Relaxed structures from a DFT study of interstitial Mn in TiO2 (P42/mnm)

They can include metastable forms and reference structures, such as a clean host or a free molecule. Learned potentials proposed many of the starting structures, and made any amorphous part.

A periodic cell (MnO52Ti26, charge +3, atomic moments summing to 2 μB), relaxed in r2SCAN:
79
Lattice="9.1927 0 -2.9531 0 4.5963 -8.8593 4.5963 9.1927 0" pbc="T T T"
Ti 6.876 6.966 -10.362
O 10.158 12.911 -10.379
O 8.234 5.475 -10.28
O 10.112 8.335 -10.327
O 8.276 10.05 -10.331
Ti 11.518 11.423 -10.297
Ti 4.874 4.532 -8.862
Mn 2.302 4.596 -8.854
O 5.98 6.037 -8.851
O 10.588 6.036 -8.853
O 1.273 6.137 -8.85
O 7.815 7.797 -8.861
Ti 4.594 9.192 -8.852
O 5.964 10.609 -8.856
O 7.925 12.247 -8.855
O 12.456 12.354 -8.871
Ti 9.266 4.641 -8.838
O 3.233 7.776 -8.85
Ti 9.209 9.165 -8.827
O 10.585 10.616 -8.834
O 1.092 3.828 -7.52
O 3.51 5.363 -7.517
O 8.306 5.486 -7.414
Ti 6.916 6.924 -7.384
O 5.532 8.325 -7.376
O 10.125 8.309 -7.371
O 8.28 10.04 -7.359
O 3.686 10.055 -7.367
Ti 11.572 11.481 -7.38
O 5.567 3.723 -7.334
Ti 11.499 6.894 -7.318
Ti 2.297 7.034 -7.32
O 12.916 10.072 -7.343
Ti 6.907 11.347 -7.348
O 3.21 3.162 -5.911
O 7.809 3.192 -5.888
Ti 4.551 4.572 -5.895
Ti 9.138 4.585 -5.918
O 5.945 6.025 -5.935
O 10.574 6.024 -5.899
O 3.247 7.78 -5.888
O 7.816 7.767 -5.9
Ti 4.624 9.157 -5.898
Ti 9.249 9.202 -5.879
O 5.962 10.614 -5.892
O 10.581 10.597 -5.911
O 5.473 3.718 -4.456
Ti 6.891 6.895 -4.485
O 12.823 10.067 -4.463
Ti 2.304 2.302 -4.426
Ti 6.813 2.308 -4.418
O 0.923 3.718 -4.424
O 10.11 3.75 -4.439
O 3.673 5.482 -4.436
O 8.264 5.481 -4.429
Ti 11.473 6.869 -4.42
O 5.523 8.309 -4.409
O 10.084 8.304 -4.383
O 8.274 10.072 -4.421
O 3.235 3.177 -2.953
O 7.804 3.174 -2.965
Ti 9.185 4.631 -2.969
O 5.95 6.011 -2.959
Ti 4.644 9.223 -2.95
Ti 9.123 9.15 -2.957
Ti 8.922 0.064 -2.937
O 1.389 1.435 -2.934
O 5.934 1.437 -2.927
Ti 4.573 4.632 -2.946
O 10.575 5.993 -2.937
O 3.249 7.764 -2.91
O 7.801 7.754 -2.947
O 12.411 7.752 -2.946
Ti 2.284 2.441 -1.504
O 5.511 3.736 -1.479
O 3.665 5.465 -1.469
Ti 6.899 6.757 -1.527
O 3.512 0.768 -1.327
O 5.688 8.425 -1.329

A periodic cell (MnO52Ti26, charge +3, atomic moments summing to 3.9 μB), relaxed in r2SCAN:
79
Lattice="9.1927 0 -2.9531 0 4.5963 -8.8593 4.5963 9.1927 0" pbc="T T T"
Ti 6.884 6.995 -10.373
O 10.155 12.895 -10.383
O 8.235 5.492 -10.276
O 10.112 8.327 -10.327
O 8.278 10.059 -10.331
Ti 11.506 11.392 -10.284
Mn 2.299 4.598 -8.851
Ti 4.968 4.56 -8.856
Ti 9.312 4.619 -8.887
O 6.022 6.049 -8.852
O 10.606 6.022 -8.869
O 1.286 6.11 -8.854
O 3.222 7.788 -8.851
O 7.819 7.816 -8.861
Ti 4.597 9.193 -8.853
O 5.975 10.599 -8.855
O 7.91 12.279 -8.852
O 12.421 12.361 -8.87
Ti 9.22 9.169 -8.817
O 10.585 10.605 -8.827
O 0.982 3.786 -7.486
O 3.603 5.4 -7.495
O 8.307 5.5 -7.411
Ti 6.96 6.94 -7.376
O 5.528 8.32 -7.377
O 10.116 8.298 -7.37
O 8.285 10.048 -7.36
O 3.694 10.059 -7.363
Ti 11.62 11.463 -7.374
O 5.57 3.717 -7.324
Ti 2.299 7.048 -7.316
O 12.924 10.077 -7.349
Ti 6.916 11.32 -7.342
Ti 9.114 4.596 -5.955
O 3.189 3.176 -5.92
O 7.806 3.198 -5.887
Ti 4.531 4.59 -5.935
O 5.968 6.027 -5.928
O 10.576 6.008 -5.909
O 3.239 7.79 -5.882
O 7.813 7.782 -5.89
Ti 4.636 9.148 -5.886
O 5.976 10.596 -5.884
O 10.583 10.592 -5.911
Ti 9.276 9.194 -5.843
O 5.465 3.714 -4.45
Ti 6.877 6.885 -4.489
O 12.82 10.074 -4.476
Ti 2.302 2.3 -4.424
Ti 6.769 2.326 -4.424
O 0.909 3.704 -4.429
O 10.104 3.742 -4.44
O 3.68 5.491 -4.442
O 8.273 5.491 -4.428
Ti 2.321 6.904 -4.357
Ti 11.428 6.851 -4.424
O 5.517 8.298 -4.404
O 10.083 8.29 -4.387
O 8.287 10.085 -4.418
O 3.221 3.193 -2.962
O 7.804 3.186 -2.971
Ti 4.561 4.642 -2.96
Ti 9.171 4.622 -2.98
O 5.958 5.999 -2.963
O 1.411 1.421 -2.926
O 5.969 1.429 -2.928
O 10.571 5.974 -2.937
O 12.368 7.741 -2.947
O 3.229 7.762 -2.918
O 7.783 7.768 -2.93
Ti 4.668 9.201 -2.912
Ti 9.077 9.172 -2.911
Ti 13.422 9.231 -2.944
Ti 2.28 2.472 -1.504
O 5.503 3.732 -1.483
O 3.669 5.47 -1.469
Ti 6.897 6.744 -1.53
O 3.618 0.811 -1.36
O 5.595 8.39 -1.35

A periodic cell (MnO52Ti26, charge +1), relaxed in r2SCAN:
79
Lattice="9.1927 0 -2.9531 0 4.5963 -8.8593 4.5963 9.1927 0" pbc="T T T"
O 10.192 12.902 -10.398
O 8.214 5.472 -10.279
Ti 6.883 6.962 -10.349
O 10.123 8.354 -10.315
O 8.281 10.066 -10.346
Ti 11.526 11.417 -10.326
Ti 4.88 4.492 -8.866
Mn 2.326 4.703 -8.862
O 5.991 6.035 -8.854
O 1.156 6.204 -8.861
O 3.239 7.768 -8.859
O 7.817 7.801 -8.865
Ti 4.593 9.184 -8.862
Ti 9.201 9.197 -8.866
O 5.963 10.642 -8.861
O 7.96 12.274 -8.862
O 12.467 12.353 -8.88
Ti 9.241 4.615 -8.834
O 10.591 6.023 -8.846
O 10.592 10.633 -8.842
O 1.057 3.863 -7.498
O 3.606 5.37 -7.48
O 8.306 5.491 -7.411
Ti 2.304 6.877 -7.403
Ti 6.939 6.909 -7.374
O 5.543 8.325 -7.39
O 10.126 8.321 -7.382
O 3.697 10.054 -7.374
O 8.278 10.065 -7.369
O 12.925 10.072 -7.361
Ti 6.898 11.452 -7.369
Ti 11.595 11.461 -7.376
O 5.604 3.72 -7.334
O 3.221 3.189 -5.912
O 7.828 3.187 -5.891
Ti 4.584 4.607 -5.906
Ti 9.199 4.597 -5.886
O 5.966 6.027 -5.932
O 10.586 6.027 -5.92
O 3.248 7.779 -5.905
O 7.824 7.776 -5.903
Ti 4.638 9.144 -5.908
Ti 9.213 9.21 -5.917
O 5.983 10.621 -5.914
O 10.588 10.606 -5.922
O 5.495 3.72 -4.45
O 10.128 3.76 -4.454
Ti 11.46 6.884 -4.458
O 12.808 10.056 -4.481
Ti 2.312 2.318 -4.426
Ti 6.835 2.327 -4.441
O 0.925 3.711 -4.43
O 3.694 5.499 -4.439
O 8.28 5.483 -4.431
Ti 2.323 6.938 -4.445
Ti 6.916 6.87 -4.435
O 5.531 8.297 -4.422
O 10.103 8.306 -4.413
O 8.29 10.086 -4.435
O 1.395 1.418 -2.963
O 3.234 3.18 -2.962
O 7.819 3.167 -2.965
Ti 4.545 4.61 -2.953
Ti 9.237 4.577 -2.953
O 10.591 5.996 -2.953
O 12.423 7.745 -2.961
O 7.813 7.775 -2.959
Ti 9.17 9.191 -2.977
Ti 8.932 0.068 -2.946
O 5.949 1.437 -2.937
O 5.974 6.022 -2.948
O 3.257 7.765 -2.929
Ti 4.656 9.189 -2.947
Ti 2.305 2.281 -1.46
O 5.519 3.739 -1.482
O 3.675 5.469 -1.476
Ti 6.908 6.839 -1.495
O 3.607 0.772 -1.387
O 5.66 8.459 -1.363

A periodic cell (MnO52Ti26, charge +5, atomic moments summing to 2 μB), relaxed in r2SCAN:
79
Lattice="9.1927 0 -2.9531 0 4.5963 -8.8593 4.5963 9.1927 0" pbc="T T T"
O 10.333 13.048 -10.477
O 8.155 5.489 -10.334
Ti 6.926 7.147 -10.299
O 10.151 8.345 -10.344
O 8.3 10.025 -10.313
Ti 11.567 11.303 -10.31
Mn 2.107 4.512 -8.854
Ti 4.958 4.606 -8.91
Ti 9.227 4.7 -8.922
O 10.578 6.041 -8.888
O 1.338 6.136 -8.866
O 5.977 6.111 -8.861
O 3.268 7.772 -8.863
O 7.899 12.271 -8.872
O 12.483 12.339 -8.912
O 7.871 7.814 -8.833
Ti 4.592 9.166 -8.832
Ti 9.296 9.158 -8.816
O 5.968 10.608 -8.844
O 10.582 10.639 -8.833
O 3.5 5.321 -7.576
O 1.248 3.823 -7.5
O 8.306 5.488 -7.461
O 5.583 3.764 -7.372
Ti 2.285 7.012 -7.358
O 5.577 8.347 -7.376
O 10.19 8.322 -7.358
Ti 11.605 11.518 -7.427
Ti 6.951 6.949 -7.323
O 3.688 9.994 -7.34
O 8.348 10.021 -7.345
O 12.914 10.061 -7.327
Ti 6.988 11.267 -7.336
Ti 4.484 4.583 -5.976
Ti 9.191 4.649 -5.97
O 3.24 3.143 -5.912
O 7.847 3.219 -5.933
O 10.564 6.036 -5.939
O 5.947 6.052 -5.945
O 3.293 7.739 -5.908
O 7.863 7.754 -5.872
O 5.977 10.605 -5.892
O 10.585 10.666 -5.926
Ti 4.694 9.115 -5.843
Ti 9.362 9.235 -5.829
Ti 6.838 2.509 -4.503
O 0.926 3.735 -4.479
O 5.469 3.763 -4.488
O 10.13 3.771 -4.461
O 3.658 5.466 -4.463
O 8.268 5.471 -4.456
Ti 11.476 6.75 -4.452
Ti 6.871 6.872 -4.485
Ti 2.246 2.345 -4.417
Ti 2.382 6.95 -4.396
O 5.532 8.319 -4.351
O 8.28 10.045 -4.436
O 12.728 10.072 -4.431
O 10.29 8.42 -4.295
O 3.259 3.14 -2.967
O 7.814 3.233 -2.98
Ti 4.544 4.631 -2.988
Ti 9.177 4.636 -2.991
O 5.947 6.003 -2.962
O 12.509 7.577 -2.958
O 7.851 7.702 -2.952
O 1.377 1.441 -2.924
O 5.985 1.48 -2.94
O 10.547 6.005 -2.943
O 3.284 7.734 -2.904
Ti 8.944 9.165 -2.936
Ti 4.581 9.272 -2.885
Ti 11.952 9.313 -2.94
Ti 2.264 2.46 -1.486
O 5.526 3.777 -1.491
O 3.648 5.414 -1.483
Ti 6.91 6.674 -1.505
O 5.837 8.422 -1.358
O 3.509 0.713 -1.312

A periodic cell (MnO52Ti26, charge +7), relaxed in r2SCAN:
79
Lattice="9.1927 0 -2.9531 0 4.5963 -8.8593 4.5963 9.1927 0" pbc="T T T"
Ti 7.023 7.005 -10.438
O 9.98 8.353 -10.377
Ti 11.695 11.505 -10.402
O 10.075 12.813 -10.352
O 8.283 5.568 -10.322
O 8.415 10.401 -10.206
O 5.973 5.939 -8.868
O 1.377 6.004 -8.858
O 10.571 6 -8.859
Mn 4.441 6.507 -8.877
O 3.174 7.815 -8.864
Ti 4.617 9.385 -8.894
O 6.025 10.541 -8.861
O 10.624 10.638 -8.868
Ti 9.293 12.026 -8.896
O 12.389 12.427 -8.862
Ti 9.173 4.604 -8.83
O 7.729 7.874 -8.85
Ti 9.17 9.091 -8.796
O 7.554 12.542 -8.845
O 3.784 5.761 -7.567
O 5.316 8.036 -7.532
O 8.408 10.322 -7.472
O 5.465 3.589 -7.383
O 8.277 5.548 -7.387
O 10.041 8.315 -7.353
O 3.745 10.091 -7.367
O 12.907 10.06 -7.446
O 5.386 12.883 -7.381
Ti 2.008 6.986 -7.329
Ti 7.022 6.98 -7.252
Ti 11.707 11.496 -7.342
Ti 6.739 11.566 -7.319
O 7.794 3.248 -5.876
O 3.118 3.267 -5.93
Ti 4.712 4.539 -5.889
Ti 9.188 4.645 -5.922
O 6.002 5.981 -5.928
O 10.591 6.005 -5.918
O 3.128 7.789 -5.946
O 7.713 7.938 -5.893
Ti 4.602 9.062 -5.91
Ti 9.198 9.372 -5.943
O 6.023 10.505 -5.917
O 10.646 10.6 -5.906
Ti 2.308 2.286 -4.462
Ti 11.436 6.911 -4.474
O 8.294 0.967 -4.433
Ti 6.887 2.279 -4.432
O 0.856 3.709 -4.416
O 5.44 3.679 -4.45
O 10.003 3.78 -4.367
O 3.7 5.48 -4.439
O 8.302 5.625 -4.449
Ti 2.342 6.882 -4.418
Ti 6.844 6.914 -4.364
O 5.419 8.239 -4.419
O 10.056 8.321 -4.438
O 8.334 10.163 -4.392
O 1.357 1.392 -2.976
Ti 4.46 4.545 -2.977
O 10.635 6.016 -2.954
O 3.15 7.822 -2.966
O 12.379 7.835 -2.998
Ti 9.268 9.149 -3.016
Ti 4.536 9.182 -2.953
Ti 9.134 0.056 -2.944
O 6.022 1.404 -2.927
O 3.116 3.204 -2.918
O 7.709 3.368 -2.949
Ti 9.107 4.894 -2.92
O 6.018 5.926 -2.928
O 7.714 7.889 -2.931
Ti 1.969 2.388 -1.546
O 3.706 5.522 -1.509
Ti 6.728 6.973 -1.517
O 5.397 8.303 -1.483
O 3.783 1.161 -1.319
O 5.302 3.438 -1.317

A periodic cell (MnO52Ti26, charge +7, atomic moments summing to 2.1 μB), relaxed in r2SCAN:
79
Lattice="9.1927 0 -2.9531 0 4.5963 -8.8593 4.5963 9.1927 0" pbc="T T T"
Ti 6.867 6.998 -10.368
O 10.161 12.902 -10.391
O 8.228 5.487 -10.27
O 10.107 8.314 -10.33
O 8.284 10.068 -10.329
Ti 11.513 11.397 -10.291
Ti 4.966 4.537 -8.862
O 10.592 6.017 -8.859
O 1.283 6.11 -8.857
O 5.987 6.055 -8.854
O 3.229 7.788 -8.858
O 7.815 7.816 -8.864
Ti 4.594 9.204 -8.853
O 5.97 10.602 -8.851
O 7.915 12.28 -8.853
O 12.446 12.363 -8.875
Mn 2.294 4.595 -8.845
Ti 9.239 4.647 -8.823
Ti 9.234 9.167 -8.825
O 10.588 10.597 -8.826
O 1.113 3.865 -7.556
O 3.484 5.343 -7.552
O 8.312 5.509 -7.423
Ti 6.921 6.973 -7.381
O 5.531 8.324 -7.375
O 10.127 8.285 -7.371
O 8.292 10.041 -7.36
O 3.69 10.056 -7.361
Ti 11.595 11.486 -7.381
O 5.571 3.711 -7.325
Ti 2.312 7.057 -7.333
O 12.923 10.078 -7.336
Ti 6.93 11.328 -7.337
O 3.205 3.166 -5.915
O 7.807 3.204 -5.887
Ti 4.559 4.557 -5.886
Ti 9.144 4.584 -5.918
O 5.948 6.015 -5.945
O 10.58 6.007 -5.908
O 3.246 7.786 -5.887
O 7.813 7.783 -5.891
Ti 4.633 9.162 -5.892
Ti 9.249 9.199 -5.865
O 5.967 10.606 -5.889
O 10.584 10.582 -5.914
O 5.47 3.711 -4.461
Ti 6.859 6.867 -4.493
O 12.818 10.076 -4.478
Ti 2.293 2.306 -4.426
Ti 6.796 2.296 -4.412
O 0.913 3.709 -4.427
O 10.102 3.744 -4.44
O 3.676 5.492 -4.448
O 8.266 5.496 -4.431
Ti 11.453 6.84 -4.418
O 5.521 8.293 -4.402
O 10.081 8.284 -4.373
O 8.284 10.081 -4.424
Ti 2.348 6.918 -4.349
O 3.232 3.185 -2.961
O 7.802 3.19 -2.974
Ti 9.161 4.619 -2.967
O 5.951 6.003 -2.961
Ti 9.108 9.145 -2.96
Ti 4.662 9.225 -2.954
Ti 8.83 0.065 -2.94
O 1.399 1.429 -2.935
O 5.941 1.427 -2.923
Ti 4.556 4.636 -2.947
O 10.576 5.972 -2.935
O 12.407 7.737 -2.943
O 3.25 7.773 -2.901
O 7.794 7.764 -2.949
Ti 2.282 2.458 -1.511
O 5.504 3.738 -1.483
O 3.665 5.473 -1.472
Ti 6.893 6.736 -1.519
O 3.499 0.733 -1.294
O 5.702 8.447 -1.3

A periodic cell (MnO52Ti26, charge +2, atomic moments summing to 1 μB), relaxed in r2SCAN:
79
Lattice="9.1927 0 -2.9531 0 4.5963 -8.8593 4.5963 9.1927 0" pbc="T T T"
Ti 6.867 6.964 -10.353
O 10.172 12.909 -10.387
O 8.218 5.478 -10.27
O 10.117 8.345 -10.316
O 8.272 10.041 -10.343
Ti 11.524 11.422 -10.305
Ti 4.884 4.513 -8.861
Mn 2.301 4.598 -8.854
O 1.228 6.169 -8.851
O 7.81 7.797 -8.859
Ti 4.598 9.193 -8.853
O 5.963 10.624 -8.856
O 7.97 12.217 -8.855
O 12.456 12.353 -8.871
Ti 9.249 4.635 -8.825
O 5.979 6.033 -8.848
O 10.586 6.027 -8.848
O 3.235 7.762 -8.85
Ti 9.192 9.191 -8.848
O 10.583 10.629 -8.836
O 1.063 3.837 -7.513
O 3.537 5.355 -7.51
O 8.301 5.488 -7.408
Ti 6.937 6.918 -7.375
O 5.533 8.323 -7.38
O 10.121 8.312 -7.374
O 8.273 10.038 -7.354
O 3.689 10.054 -7.368
Ti 6.898 11.418 -7.363
Ti 11.582 11.471 -7.372
O 5.581 3.724 -7.326
Ti 11.506 6.931 -7.341
Ti 2.289 6.964 -7.346
O 12.916 10.071 -7.347
O 3.211 3.175 -5.905
O 7.811 3.191 -5.884
Ti 4.553 4.584 -5.896
Ti 9.17 4.583 -5.893
O 5.947 6.024 -5.931
O 10.577 6.027 -5.905
O 3.238 7.78 -5.896
O 7.813 7.765 -5.894
Ti 4.639 9.152 -5.904
Ti 9.218 9.207 -5.906
O 5.972 10.61 -5.896
O 10.578 10.6 -5.914
O 5.474 3.719 -4.451
Ti 6.883 6.859 -4.459
O 12.809 10.066 -4.472
Ti 2.301 2.3 -4.423
Ti 6.805 2.316 -4.427
O 0.918 3.711 -4.424
O 10.117 3.752 -4.446
O 3.679 5.493 -4.435
O 8.268 5.478 -4.425
Ti 11.452 6.872 -4.425
O 5.518 8.298 -4.41
O 10.089 8.302 -4.39
O 8.278 10.078 -4.422
O 3.225 3.18 -2.951
O 7.807 3.161 -2.963
Ti 9.199 4.599 -2.951
O 7.804 7.763 -2.951
Ti 9.14 9.156 -2.973
Ti 8.909 0.085 -2.938
O 1.389 1.422 -2.941
O 5.933 1.437 -2.927
Ti 4.558 4.639 -2.942
O 5.959 6.011 -2.95
O 10.579 5.993 -2.94
O 3.249 7.766 -2.915
O 12.411 7.757 -2.95
Ti 4.643 9.208 -2.948
Ti 2.299 2.372 -1.484
O 5.509 3.737 -1.478
O 3.664 5.468 -1.465
Ti 6.909 6.826 -1.5
O 3.539 0.761 -1.334
O 5.66 8.435 -1.335

A periodic cell (MnO52Ti26, charge +2, atomic moments summing to 3 μB), relaxed in r2SCAN:
79
Lattice="9.1927 0 -2.9531 0 4.5963 -8.8593 4.5963 9.1927 0" pbc="T T T"
Ti 6.873 6.968 -10.361
O 10.158 12.897 -10.389
O 8.231 5.49 -10.269
O 10.112 8.329 -10.323
O 8.278 10.057 -10.335
Ti 11.516 11.418 -10.297
Ti 4.892 4.535 -8.862
Mn 2.302 4.597 -8.854
Ti 9.286 4.619 -8.873
O 10.592 6.025 -8.861
O 1.269 6.12 -8.851
O 7.813 7.808 -8.859
Ti 4.598 9.193 -8.853
O 5.968 10.606 -8.858
O 7.929 12.266 -8.855
O 12.428 12.357 -8.865
O 6.005 6.041 -8.848
O 3.228 7.78 -8.848
Ti 9.212 9.18 -8.825
O 10.583 10.611 -8.834
O 3.575 5.402 -7.483
O 0.98 3.762 -7.45
O 8.302 5.493 -7.397
Ti 6.943 6.916 -7.392
O 5.526 8.318 -7.377
O 10.116 8.304 -7.374
O 8.28 10.047 -7.362
O 3.693 10.062 -7.365
O 12.919 10.077 -7.35
Ti 11.598 11.472 -7.377
O 5.572 3.72 -7.325
Ti 11.502 6.897 -7.305
Ti 2.306 7.032 -7.314
Ti 6.893 11.354 -7.344
O 3.199 3.174 -5.916
O 7.809 3.194 -5.886
Ti 4.548 4.585 -5.923
Ti 9.136 4.587 -5.933
O 5.96 6.024 -5.924
O 10.576 6.012 -5.904
O 3.236 7.792 -5.88
O 7.813 7.779 -5.895
Ti 4.631 9.15 -5.892
Ti 9.254 9.202 -5.865
O 5.98 10.588 -5.88
O 10.58 10.597 -5.912
Ti 6.888 6.893 -4.494
O 12.818 10.072 -4.473
Ti 2.3 2.299 -4.423
Ti 6.791 2.317 -4.422
O 0.912 3.704 -4.424
O 5.47 3.713 -4.448
O 10.109 3.742 -4.437
O 3.677 5.494 -4.44
O 8.273 5.486 -4.425
Ti 11.447 6.875 -4.406
O 5.519 8.296 -4.406
O 10.088 8.297 -4.402
O 8.284 10.086 -4.423
O 3.216 3.203 -2.966
O 7.806 3.179 -2.965
Ti 4.564 4.641 -2.953
Ti 9.178 4.61 -2.974
O 5.961 5.998 -2.966
O 12.385 7.75 -2.951
Ti 8.902 0.062 -2.937
O 1.4 1.423 -2.93
O 5.961 1.433 -2.933
O 10.576 5.982 -2.94
O 3.236 7.766 -2.922
O 7.797 7.766 -2.938
Ti 4.648 9.205 -2.921
Ti 9.104 9.171 -2.927
Ti 2.303 2.437 -1.502
O 5.504 3.729 -1.481
O 3.67 5.473 -1.468
Ti 6.892 6.758 -1.532
O 3.622 0.836 -1.398
O 5.623 8.389 -1.363

A periodic cell (MnO52Ti26, charge +4, atomic moments summing to 2.9 μB), relaxed in r2SCAN:
79
Lattice="9.1927 0 -2.9531 0 4.5963 -8.8593 4.5963 9.1927 0" pbc="T T T"
Ti 6.881 6.995 -10.373
O 10.159 12.905 -10.385
O 8.231 5.482 -10.273
O 10.111 8.33 -10.335
O 8.278 10.056 -10.324
Ti 11.511 11.393 -10.285
Mn 2.301 4.599 -8.852
Ti 4.973 4.554 -8.863
O 10.602 6.038 -8.86
O 1.282 6.107 -8.853
O 5.995 6.059 -8.853
O 3.23 7.778 -8.851
O 7.823 7.804 -8.861
Ti 4.596 9.192 -8.853
O 5.967 10.608 -8.855
O 7.914 12.282 -8.853
O 12.45 12.355 -8.877
Ti 9.28 4.662 -8.834
Ti 9.221 9.153 -8.825
O 10.59 10.609 -8.827
O 1.094 3.853 -7.561
O 3.508 5.345 -7.558
O 8.311 5.492 -7.419
Ti 6.937 6.947 -7.37
O 5.539 8.329 -7.378
O 10.128 8.306 -7.368
O 3.686 10.048 -7.364
O 8.286 10.042 -7.363
Ti 11.593 11.484 -7.382
O 5.572 3.72 -7.33
Ti 11.513 6.903 -7.305
Ti 2.296 7.055 -7.317
O 12.923 10.07 -7.341
Ti 6.915 11.318 -7.344
O 3.2 3.161 -5.919
O 7.807 3.193 -5.886
Ti 4.547 4.557 -5.892
Ti 9.126 4.58 -5.927
O 5.944 6.027 -5.943
O 10.574 6.017 -5.905
O 3.255 7.772 -5.888
O 7.816 7.773 -5.894
Ti 4.632 9.15 -5.9
Ti 9.263 9.209 -5.871
O 5.957 10.62 -5.893
O 10.582 10.597 -5.913
O 5.466 3.719 -4.458
Ti 6.877 6.886 -4.495
O 12.817 10.07 -4.468
Ti 2.302 2.3 -4.425
Ti 6.794 2.304 -4.417
O 0.921 3.717 -4.428
O 10.104 3.747 -4.437
O 3.675 5.478 -4.442
O 8.261 5.484 -4.431
Ti 11.453 6.844 -4.431
O 5.522 8.311 -4.404
O 10.079 8.298 -4.379
O 8.276 10.072 -4.418
O 3.239 3.17 -2.953
O 7.8 3.181 -2.973
Ti 9.172 4.64 -2.974
O 5.942 6.017 -2.958
Ti 9.109 9.13 -2.964
Ti 4.649 9.235 -2.954
O 1.4 1.435 -2.926
O 5.94 1.436 -2.921
Ti 4.564 4.639 -2.945
O 10.568 5.986 -2.938
O 12.395 7.732 -2.946
O 3.252 7.762 -2.903
O 7.787 7.753 -2.939
Ti 13.418 9.237 -2.935
Ti 2.28 2.472 -1.504
O 5.511 3.742 -1.482
O 3.659 5.46 -1.468
Ti 6.901 6.736 -1.53
O 3.508 0.744 -1.285
O 5.69 8.446 -1.286

A periodic cell (MnO52Ti26, charge +6, atomic moments summing to 1 μB), relaxed in r2SCAN:
79
Lattice="9.1927 0 -2.9531 0 4.5963 -8.8593 4.5963 9.1927 0" pbc="T T T"
O 10.325 13.054 -10.474
O 10.158 8.306 -10.362
O 8.165 5.5 -10.339
Ti 6.93 7.161 -10.3
O 8.321 10.029 -10.297
Ti 11.569 11.312 -10.3
Ti 4.936 4.644 -8.928
Ti 9.172 4.743 -8.858
O 1.399 6.049 -8.886
O 10.575 6.033 -8.905
O 5.979 6.122 -8.86
O 3.27 7.759 -8.863
O 5.993 10.602 -8.852
O 7.875 12.357 -8.883
O 12.466 12.356 -8.906
Mn 1.989 4.456 -8.811
O 7.879 7.813 -8.83
Ti 9.336 9.115 -8.821
Ti 4.589 9.189 -8.841
O 10.59 10.622 -8.834
O 3.472 5.316 -7.567
O 1.178 3.795 -7.53
O 5.566 3.768 -7.389
O 8.293 5.499 -7.426
O 10.195 8.304 -7.35
O 5.572 8.354 -7.375
O 8.368 10.017 -7.364
Ti 11.563 11.547 -7.427
Ti 2.358 7.019 -7.311
Ti 6.931 6.972 -7.329
O 3.69 9.995 -7.34
O 12.909 10.074 -7.338
Ti 7.023 11.214 -7.334
Ti 4.485 4.584 -5.973
O 3.213 3.145 -5.936
O 7.846 3.218 -5.934
Ti 9.194 4.621 -5.928
O 10.573 6.021 -5.925
O 5.94 6.058 -5.943
O 3.302 7.739 -5.891
O 7.857 7.763 -5.872
O 5.984 10.599 -5.903
O 10.586 10.664 -5.929
Ti 4.694 9.12 -5.843
Ti 9.379 9.229 -5.813
Ti 6.841 2.506 -4.502
O 0.916 3.736 -4.48
O 5.464 3.759 -4.498
O 3.658 5.464 -4.466
O 8.282 5.471 -4.451
Ti 6.88 6.886 -4.494
Ti 2.22 2.354 -4.439
O 10.14 3.74 -4.447
Ti 11.483 6.755 -4.43
Ti 2.367 6.92 -4.36
O 8.283 10.047 -4.45
O 12.733 10.079 -4.422
O 5.531 8.326 -4.348
O 10.295 8.421 -4.297
O 3.267 3.149 -2.993
O 7.807 3.246 -2.982
Ti 4.572 4.646 -2.998
Ti 9.198 4.626 -2.987
O 5.954 6.001 -2.967
O 12.513 7.578 -2.954
O 1.385 1.441 -2.923
O 5.99 1.487 -2.942
O 10.55 6.002 -2.936
O 3.278 7.733 -2.905
O 7.84 7.709 -2.943
Ti 8.941 9.18 -2.94
Ti 4.553 9.304 -2.922
Ti 11.949 9.315 -2.935
Ti 2.348 2.469 -1.538
O 5.522 3.779 -1.493
O 3.65 5.411 -1.487
Ti 6.938 6.648 -1.534
O 3.529 0.744 -1.348
O 5.804 8.402 -1.316

A periodic cell (MnO52Ti26, charge +6, atomic moments summing to 1 μB), relaxed in r2SCAN:
79
Lattice="9.1927 0 -2.9531 0 4.5963 -8.8593 4.5963 9.1927 0" pbc="T T T"
O 8.267 10.103 -10.364
Ti 11.487 11.479 -10.409
O 10.138 12.897 -10.386
O 8.315 5.483 -10.321
Ti 6.862 6.813 -10.317
O 10.161 8.412 -10.349
Ti 9.285 4.472 -8.963
Ti 4.618 4.396 -8.914
O 5.863 6.018 -8.87
O 1.387 6.063 -8.878
Ti 4.555 9.37 -8.915
Ti 9.233 9.439 -8.93
O 5.958 10.679 -8.902
O 10.628 10.67 -8.858
O 7.83 12.324 -8.885
O 12.475 12.398 -8.886
O 10.483 6.149 -8.774
O 3.414 7.672 -8.749
O 8.134 7.691 -8.698
O 5.56 3.679 -7.404
O 0.985 3.753 -7.447
O 3.719 5.432 -7.383
O 8.324 5.458 -7.416
Ti 5.071 6.803 -7.398
Ti 2.08 6.954 -7.381
O 10.178 8.34 -7.415
O 5.606 8.537 -7.41
O 3.656 10.121 -7.397
O 8.295 10.094 -7.391
O 12.89 10.078 -7.377
Ti 6.892 11.458 -7.396
Ti 11.645 11.577 -7.394
Mn 8.893 7.05 -7.293
O 10.366 6.204 -6.134
O 3.442 7.662 -6.049
O 8.066 7.723 -6.047
O 3.245 3.131 -5.929
O 7.895 3.221 -5.914
Ti 4.641 4.357 -5.875
Ti 9.348 4.478 -5.853
O 5.876 6.02 -5.928
Ti 4.631 9.359 -5.902
Ti 9.335 9.491 -5.861
O 5.971 10.687 -5.901
O 10.667 10.697 -5.915
O 8.296 5.478 -4.488
Ti 2.64 6.852 -4.487
Ti 11.491 7.008 -4.46
O 5.584 8.35 -4.495
O 10.134 8.372 -4.485
O 12.92 10.102 -4.472
Ti 2.306 2.317 -4.376
Ti 7.031 2.33 -4.357
O 1.005 3.741 -4.447
O 5.586 3.686 -4.407
O 10.225 3.775 -4.401
O 3.699 5.387 -4.432
Ti 6.829 6.791 -4.441
O 8.308 10.102 -4.437
Ti 9.163 0.066 -3.002
Ti 9.171 4.659 -2.999
O 5.989 6.018 -3.008
O 10.579 6.072 -3.003
O 3.292 7.758 -2.979
O 7.812 7.766 -3.03
O 12.414 7.808 -3.021
Ti 9.142 9.12 -2.983
Ti 4.719 9.204 -2.995
O 1.429 1.44 -2.936
O 6.048 1.432 -2.913
O 3.287 3.145 -2.938
O 7.861 3.192 -2.897
Ti 4.656 4.499 -2.905
O 3.685 0.819 -1.493
O 3.63 5.463 -1.55
Ti 6.853 6.964 -1.505
O 5.546 8.341 -1.49
Ti 2.466 2.247 -1.424
O 5.587 3.763 -1.427
